Relaxed structures: GeGa4Te7

In GeGa4Te7, every Ge atom was replaced by Sn or Pb. Each began in the structure of GeGa4Te7, and the atoms and the lattice relaxed within its symmetry.

GeGa4Te7 (P-3m1), unstable to distortion according to a learned potential, relaxed in PBE+D3(BJ) (VASP):
{"group": "P-3m1", "cell": {"a": 4.084, "c": 21.508}, "sites": [["Ga", "2d", "1/3", "2/3", 0.583], ["Ga", "2d", "1/3", "2/3", 0.8345], ["Ge", "1a", 0, 0, 0], ["Te", "1b", 0, 0, 0.5], ["Te", "2c", 0, 0, 0.2305], ["Te", "2d", "1/3", "2/3", 0.0784], ["Te", "2d", "1/3", "2/3", 0.3506]]}

SnGa4Te7 (P-3m1), held on the lattice of GeGa4Te7, relaxed in PBE+D3(BJ) (VASP):
{"group": "P-3m1", "cell": {"a": 4.084, "c": 21.508}, "sites": [["Ga", "2d", "1/3", "2/3", 0.5811], ["Ga", "2d", "1/3", "2/3", 0.8261], ["Sn", "1a", 0, 0, 0], ["Te", "1b", 0, 0, 0.5], ["Te", "2c", 0, 0, 0.2384], ["Te", "2d", "1/3", "2/3", 0.0881], ["Te", "2d", "1/3", "2/3", 0.3528]]}
